Relaxed structures: NbAu2

The amount of Re in NbAu2 was varied, by putting it in place of one Au atom in cells of 27, 18 and 9 atoms. In each cell the atoms and the lattice relaxed.

NbAu2 (P6/mmm), relaxed in WC (GPAW):
{"group": "P6/mmm", "cell": {"a": 4.65, "c": 2.738}, "sites": [["Au", "2d", "1/3", "2/3", 0.5], ["Nb", "1a", 0, 0, 0]]}

NbAu2 (P6/mmm), relaxed in mBEEF (VASP):
{"group": "P6/mmm", "cell": {"a": 4.609, "c": 2.714}, "sites": [["Au", "2d", "1/3", "2/3", 0.5], ["Nb", "1a", 0, 0, 0]]}

NbAu2 (P6/mmm), relaxed in r2SCAN+D3(BJ)-ATM (our DFT code):
{"group": "P6/mmm", "cell": {"a": 4.65, "c": 2.733}, "sites": [["Au", "2d", "1/3", "2/3", 0.5], ["Nb", "1a", 0, 0, 0]]}

NbAu2 (P6/mmm), relaxed in HSEsol (our DFT code):
{"group": "P6/mmm", "cell": {"a": 4.619, "c": 2.707}, "sites": [["Au", "2d", "1/3", "2/3", 0.5], ["Nb", "1a", 0, 0, 0]]}

Re substituting for Au in NbAu2 (P6/mmm), 5.56% Re, relaxed in r2SCAN (our DFT code):
{"group": "P-62m", "cell": {"a": 8.041, "c": 8.282}, "sites": [["Au", "2d", "1/3", "2/3", 0.5], ["Au", "2e", 0, 0, 0.1645], ["Au", "3g", 0, 0.3373, 0.5], ["Au", "4h", "1/3", "2/3", 0.1668], ["Au", "6i", 0, 0.3352, 0.1658], ["Nb", "3f", 0, 0.6693, 0], ["Nb", "6i", 0, 0.6805, 0.3393], ["Re", "1b", 0, 0, 0.5]]}

Re substituting for Au in NbAu2 (P6/mmm), 5.56% Re, relaxed in PBEsol (our DFT code):
{"group": "P-62m", "cell": {"a": 7.978, "c": 8.224}, "sites": [["Au", "2d", "1/3", "2/3", 0.5], ["Au", "2e", 0, 0, 0.1648], ["Au", "3g", 0, 0.3362, 0.5], ["Au", "4h", "1/3", "2/3", 0.1668], ["Au", "6i", 0, 0.3347, 0.166], ["Nb", "3f", 0, 0.6692, 0], ["Nb", "6i", 0, 0.6782, 0.3386], ["Re", "1b", 0, 0, 0.5]]}

Re substituting for Au in NbAu2 (P6/mmm), 5.56% Re, relaxed in mBEEF (VASP):
{"group": "P-62m", "cell": {"a": 7.948, "c": 8.192}, "sites": [["Au", "2d", "1/3", "2/3", 0.5], ["Au", "2e", 0, 0, 0.1645], ["Au", "3g", 0, 0.3365, 0.5], ["Au", "4h", "1/3", "2/3", 0.1666], ["Au", "6i", 0, 0.335, 0.1658], ["Nb", "3f", 0, 0.6695, 0], ["Nb", "6i", 0, 0.6795, 0.3391], ["Re", "1b", 0, 0, 0.5]]}

Re substituting for Au in NbAu2 (P6/mmm), 5.56% Re, relaxed in r2SCAN+D3(BJ)-ATM (our DFT code):
{"group": "P-62m", "cell": {"a": 8.02, "c": 8.258}, "sites": [["Au", "2d", "1/3", "2/3", 0.5], ["Au", "2e", 0, 0, 0.1645], ["Au", "3g", 0, 0.3373, 0.5], ["Au", "4h", "1/3", "2/3", 0.1668], ["Au", "6i", 0, 0.3352, 0.1659], ["Nb", "3f", 0, 0.6693, 0], ["Nb", "6i", 0, 0.68, 0.3393], ["Re", "1b", 0, 0, 0.5]]}

Re substituting for Au in NbAu2 (P6/mmm), 5.56% Re, relaxed in HSE06 (our DFT code):
{"group": "P-62m", "cell": {"a": 8.031, "c": 8.24}, "sites": [["Au", "2d", "1/3", "2/3", 0.5], ["Au", "2e", 0, 0, 0.1641], ["Au", "3g", 0, 0.338, 0.5], ["Au", "4h", "1/3", "2/3", 0.1667], ["Au", "6i", 0, 0.3351, 0.1658], ["Nb", "3f", 0, 0.6692, 0], ["Nb", "6i", 0, 0.6817, 0.3394], ["Re", "1b", 0, 0, 0.5]]}

Re substituting for Au in NbAu2 (P6/mmm), 5.56% Re, relaxed in HSEsol (our DFT code):
{"group": "P-62m", "cell": {"a": 7.963, "c": 8.173}, "sites": [["Au", "2d", "1/3", "2/3", 0.5], ["Au", "2e", 0, 0, 0.1642], ["Au", "3g", 0, 0.3377, 0.5], ["Au", "4h", "1/3", "2/3", 0.1667], ["Au", "6i", 0, 0.3349, 0.1659], ["Nb", "3f", 0, 0.6692, 0], ["Nb", "6i", 0, 0.6804, 0.339], ["Re", "1b", 0, 0, 0.5]]}

Re substituting for Au in NbAu2 (P6/mmm), 8.33% Re, relaxed in r2SCAN (our DFT code):
{"group": "R32", "cell": {"a": 8.036, "c": 16.631}, "sites": [["Au", "3b", 0, 0, 0.5], ["Au", "6c", 0, 0, 0.1689], ["Au", "6c", 0, 0, 0.3345], ["Au", "9d", 0, 0.3378, 0], ["Au", "9e", 0, 0.332, 0.5], ["Nb", "18f", 0.0002, 0.683, 0.0794], ["Re", "3a", 0, 0, 0]]}

Re substituting for Au in NbAu2 (P6/mmm), 8.33% Re, relaxed in PBEsol (our DFT code):
{"group": "R32", "cell": {"a": 7.97, "c": 16.498}, "sites": [["Au", "3b", 0, 0, 0.5], ["Au", "6c", 0, 0, 0.1687], ["Au", "6c", 0, 0, 0.3345], ["Au", "9d", 0, 0.3365, 0], ["Au", "9e", 0, 0.3324, 0.5], ["Nb", "18f", 0.0001, 0.6799, 0.0804], ["Re", "3a", 0, 0, 0]]}

Re substituting for Au in NbAu2 (P6/mmm), 8.33% Re, relaxed in mBEEF (VASP):
{"group": "R32", "cell": {"a": 7.94, "c": 16.452}, "sites": [["Au", "3a", 0, 0, 0], ["Au", "6c", 0, 0, 0.1655], ["Au", "6c", 0, 0, 0.3312], ["Au", "9d", 0, 0.3321, 0], ["Au", "9e", 0, 0.3368, 0.5], ["Nb", "18f", 0.0001, 0.6818, 0.5799], ["Re", "3b", 0, 0, 0.5]]}

Re substituting for Au in NbAu2 (P6/mmm), 8.33% Re, relaxed in r2SCAN+D3(BJ)-ATM (our DFT code):
{"group": "R32", "cell": {"a": 8.014, "c": 16.582}, "sites": [["Au", "3b", 0, 0, 0.5], ["Au", "6c", 0, 0, 0.169], ["Au", "6c", 0, 0, 0.3346], ["Au", "9d", 0, 0.3377, 0], ["Au", "9e", 0, 0.3321, 0.5], ["Nb", "18f", 0.0003, 0.6825, 0.0796], ["Re", "3a", 0, 0, 0]]}

Re substituting for Au in NbAu2 (P6/mmm), 8.33% Re, relaxed in HSE06 (our DFT code):
{"group": "R32", "cell": {"a": 8.027, "c": 16.597}, "sites": [["Au", "3a", 0, 0, 0], ["Au", "6c", 0, 0, 0.1651], ["Au", "6c", 0, 0, 0.3306], ["Au", "9d", 0, 0.3321, 0], ["Au", "9e", 0, 0.3389, 0.5], ["Nb", "18f", 0.0008, 0.6858, 0.5783], ["Re", "3b", 0, 0, 0.5]]}

Re substituting for Au in NbAu2 (P6/mmm), 8.33% Re, relaxed in HSEsol (our DFT code):
{"group": "R32", "cell": {"a": 7.958, "c": 16.437}, "sites": [["Au", "3b", 0, 0, 0.5], ["Au", "6c", 0, 0, 0.1696], ["Au", "6c", 0, 0, 0.3351], ["Au", "9d", 0, 0.3384, 0], ["Au", "9e", 0, 0.3322, 0.5], ["Nb", "18f", 0.0006, 0.6838, 0.0792], ["Re", "3a", 0, 0, 0]]}

Re substituting for Au in NbAu2 (P6/mmm), 16.7% Re, relaxed in r2SCAN (our DFT code):
{"group": "R32", "cell": {"a": 7.995, "c": 8.337}, "sites": [["Au", "6c", 0, 0, 0.1664], ["Au", "9e", 0, 0.3344, 0.5], ["Nb", "9d", 0, 0.659, 0], ["Re", "3b", 0, 0, 0.5]]}

Re substituting for Au in NbAu2 (P6/mmm), 16.7% Re, relaxed in PBEsol (our DFT code):
{"group": "R32", "cell": {"a": 7.937, "c": 8.277}, "sites": [["Au", "6c", 0, 0, 0.1665], ["Au", "9e", 0, 0.3339, 0.5], ["Nb", "9d", 0, 0.6604, 0], ["Re", "3b", 0, 0, 0.5]]}

Re substituting for Au in NbAu2 (P6/mmm), 16.7% Re, relaxed in WC (GPAW):
{"group": "R32", "cell": {"a": 7.98, "c": 8.306}, "sites": [["Au", "6c", 0, 0, 0.1669], ["Au", "9e", 0, 0.3333, 0.5], ["Nb", "9d", 0, 0.66, 0], ["Re", "3b", 0, 0, 0.5]]}

Re substituting for Au in NbAu2 (P6/mmm), 16.7% Re, relaxed in mBEEF (VASP):
{"group": "R32", "cell": {"a": 7.901, "c": 8.251}, "sites": [["Au", "6c", 0, 0, 0.3335], ["Au", "9d", 0, 0.3336, 0], ["Nb", "9e", 0, 0.6601, 0.5], ["Re", "3a", 0, 0, 0]]}

Re substituting for Au in NbAu2 (P6/mmm), 16.7% Re, relaxed in r2SCAN+D3(BJ)-ATM (our DFT code):
{"group": "R32", "cell": {"a": 7.975, "c": 8.315}, "sites": [["Au", "6c", 0, 0, 0.3338], ["Au", "9d", 0, 0.3344, 0], ["Nb", "9e", 0, 0.6593, 0.5], ["Re", "3a", 0, 0, 0]]}

Re substituting for Au in NbAu2 (P6/mmm), 16.7% Re, relaxed in HSE06 (our DFT code):
{"group": "R32", "cell": {"a": 7.978, "c": 8.309}, "sites": [["Au", "6c", 0, 0, 0.3341], ["Au", "9d", 0, 0.335, 0], ["Nb", "9e", 0, 0.6581, 0.5], ["Re", "3a", 0, 0, 0]]}

Re substituting for Au in NbAu2 (P6/mmm), 16.7% Re, relaxed in HSEsol (our DFT code):
{"group": "R32", "cell": {"a": 7.915, "c": 8.242}, "sites": [["Au", "6c", 0, 0, 0.1658], ["Au", "9e", 0, 0.335, 0.5], ["Nb", "9d", 0, 0.659, 0], ["Re", "3b", 0, 0, 0.5]]}

Re substituting for Au in NbAu2 (P6/mmm), 16.7% Re, relaxed in rev-vdW-DF2 (CP2K):
{"group": "R32", "cell": {"a": 8.008, "c": 8.345}, "sites": [["Au", "6c", 0, 0, 0.3331], ["Au", "9d", 0, 0.3334, 0], ["Nb", "9e", 0, 0.6607, 0.5], ["Re", "3a", 0, 0, 0]]}
